Relaxed structures: Ru2PtNi2Al5

Films of Ru2PtNi2Al5 with (110) faces were cut to different thicknesses. Each has the bulk's composition, and bare surfaces. Indices refer to the conventional cell of the ordered crystal (P4/mmm). The in-plane lattice was held at the bulk's, and all atoms relaxed.

Ru2PtNi2Al5 (P4/mmm), relaxed in PBEsol:
{"group": "P4/mmm", "cell": {"a": 3.006, "c": 14.242}, "sites": [["Al", "1d", 0.5, 0.5, 0.5], ["Al", "2h", 0.5, 0.5, 0.1071], ["Al", "2h", 0.5, 0.5, 0.2992], ["Ni", "2g", 0, 0, 0.1963], ["Pt", "1a", 0, 0, 0], ["Ru", "2g", 0, 0, 0.3948]]}

The (110) surface of Ru2PtNi2Al5 (P4/mmm), 4.3 Å film, relaxed in r2SCAN:
20
Lattice="14.2587 0 0 0 4.2594 0 0 0 15.1259" pbc="T T F"
Al 1.428 0 6.407
Al 12.831 0 6.407
Al 4.229 0 6.543
Al 10.029 0 6.543
Pt 0 2.13 6.521
Ru 5.637 2.13 6.502
Ru 8.622 2.13 6.502
Al 7.129 0 6.584
Ni 2.747 2.13 6.65
Ni 11.512 2.13 6.65
Ni 2.747 0 8.476
Ni 11.512 0 8.476
Al 7.129 2.13 8.542
Pt 0 0 8.605
Ru 5.637 0 8.624
Ru 8.622 0 8.624
Al 4.229 2.13 8.583
Al 10.029 2.13 8.583
Al 1.428 2.13 8.719
Al 12.831 2.13 8.719

The (110) surface of Ru2PtNi2Al5 (P4/mmm), 4.3 Å film, relaxed in PBEsol:
20
Lattice="14.2421 0 0 0 4.2515 0 0 0 15.1259" pbc="T T F"
Al 1.433 0 6.395
Al 12.809 0 6.395
Al 4.234 0 6.511
Al 7.121 0 6.547
Al 10.008 0 6.511
Pt 0 2.126 6.533
Ru 5.647 2.126 6.519
Ru 8.595 2.126 6.519
Ni 2.759 2.126 6.665
Ni 11.483 2.126 6.665
Ni 2.759 0 8.461
Ni 11.483 0 8.461
Pt 0 0 8.592
Ru 5.647 0 8.607
Ru 8.595 0 8.607
Al 4.234 2.126 8.614
Al 7.121 2.126 8.578
Al 10.008 2.126 8.614
Al 1.433 2.126 8.731
Al 12.809 2.126 8.731

The (110) surface of Ru2PtNi2Al5 (P4/mmm), 6.4 Å film, relaxed in r2SCAN:
30
Lattice="14.2587 0 0 0 4.2594 0 0 0 17.2518" pbc="T T F"
Al 1.477 0 6.396
Al 12.781 0 6.396
Al 4.231 0 6.53
Al 10.028 0 6.53
Ru 5.627 2.13 6.533
Ru 8.632 2.13 6.533
Al 7.129 0 6.56
Pt 0 2.13 6.563
Ni 2.785 2.13 6.65
Ni 11.473 2.13 6.65
Pt 0 0 8.626
Ni 2.767 0 8.626
Ru 5.616 0 8.626
Ru 8.642 0 8.626
Ni 11.491 0 8.626
Al 1.492 2.13 8.626
Al 4.271 2.13 8.626
Al 7.129 2.13 8.626
Al 9.987 2.13 8.626
Al 12.767 2.13 8.626
Ni 2.785 2.13 10.602
Ni 11.473 2.13 10.602
Al 4.231 0 10.722
Al 7.129 0 10.691
Al 10.028 0 10.722
Pt 0 2.13 10.689
Ru 5.627 2.13 10.719
Ru 8.632 2.13 10.719
Al 1.477 0 10.855
Al 12.781 0 10.855

The (110) surface of Ru2PtNi2Al5 (P4/mmm), 6.4 Å film, relaxed in PBEsol:
30
Lattice="14.2421 0 0 0 4.2515 0 0 0 17.2518" pbc="T T F"
Al 1.479 0 6.391
Al 12.763 0 6.391
Al 4.23 0 6.519
Al 10.012 0 6.519
Ru 5.628 2.126 6.548
Ru 8.614 2.126 6.548
Al 7.121 0 6.55
Pt 0 2.126 6.567
Ni 2.788 2.126 6.646
Ni 11.454 2.126 6.646
Pt 0 0 8.626
Ni 2.765 0 8.626
Ru 5.609 0 8.626
Ru 8.633 0 8.626
Ni 11.477 0 8.626
Al 1.492 2.126 8.626
Al 4.256 2.126 8.626
Al 7.121 2.126 8.626
Al 9.987 2.126 8.626
Al 12.75 2.126 8.626
Ni 2.788 2.126 10.606
Ni 11.454 2.126 10.606
Al 4.23 0 10.733
Al 7.121 0 10.701
Al 10.012 0 10.733
Pt 0 2.126 10.685
Ru 5.628 2.126 10.704
Ru 8.614 2.126 10.704
Al 1.479 0 10.861
Al 12.763 0 10.861

The (110) surface of Ru2PtNi2Al5 (P4/mmm), 8.5 Å film, relaxed in r2SCAN:
40
Lattice="14.2587 0 0 0 4.2594 0 0 0 19.3777" pbc="T T F"
Al 1.473 0 6.42
Al 12.786 0 6.42
Pt 0 2.13 6.537
Ru 5.624 2.13 6.497
Ru 8.635 2.13 6.497
Al 4.236 0 6.553
Al 7.129 0 6.576
Al 10.022 0 6.553
Ni 2.796 2.13 6.602
Ni 11.462 2.13 6.602
Al 1.512 2.13 8.572
Al 4.277 2.13 8.59
Al 7.129 2.13 8.584
Al 9.982 2.13 8.59
Al 12.746 2.13 8.572
Pt 0 0 8.689
Ni 2.786 0 8.707
Ru 5.625 0 8.668
Ru 8.634 0 8.668
Ni 11.472 0 8.707
Pt 0 2.13 10.689
Ni 2.786 2.13 10.67
Ru 5.625 2.13 10.71
Ru 8.634 2.13 10.71
Ni 11.472 2.13 10.67
Al 1.512 0 10.806
Al 4.277 0 10.788
Al 7.129 0 10.794
Al 9.982 0 10.788
Al 12.746 0 10.806
Pt 0 0 12.841
Ni 2.796 0 12.775
Ni 11.462 0 12.775
Al 4.236 2.13 12.825
Al 7.129 2.13 12.802
Al 10.022 2.13 12.825
Ru 5.624 0 12.88
Ru 8.635 0 12.88
Al 1.473 2.13 12.957
Al 12.786 2.13 12.957

The (110) surface of Ru2PtNi2Al5 (P4/mmm), 8.5 Å film, relaxed in PBEsol:
40
Lattice="14.2421 0 0 0 4.2515 0 0 0 19.3777" pbc="T T F"
Al 1.473 0 6.406
Al 12.769 0 6.406
Al 4.23 0 6.537
Al 10.012 0 6.537
Pt 0 2.126 6.539
Ru 5.626 2.126 6.531
Ru 8.616 2.126 6.531
Al 7.121 0 6.56
Ni 2.799 2.126 6.606
Ni 11.443 2.126 6.606
Al 1.507 2.126 8.578
Al 4.256 2.126 8.605
Al 7.121 2.126 8.609
Al 9.986 2.126 8.605
Al 12.735 2.126 8.578
Pt 0 0 8.682
Ni 2.78 0 8.698
Ru 5.616 0 8.668
Ru 8.626 0 8.668
Ni 11.462 0 8.698
Pt 0 2.126 10.696
Ni 2.78 2.126 10.68
Ru 5.616 2.126 10.71
Ru 8.626 2.126 10.71
Ni 11.462 2.126 10.68
Al 1.507 0 10.8
Al 4.256 0 10.773
Al 7.121 0 10.769
Al 9.986 0 10.773
Al 12.735 0 10.8
Pt 0 0 12.839
Ni 2.799 0 12.771
Ru 5.626 0 12.847
Ru 8.616 0 12.847
Ni 11.443 0 12.771
Al 4.23 2.126 12.84
Al 7.121 2.126 12.818
Al 10.012 2.126 12.84
Al 1.473 2.126 12.971
Al 12.769 2.126 12.971
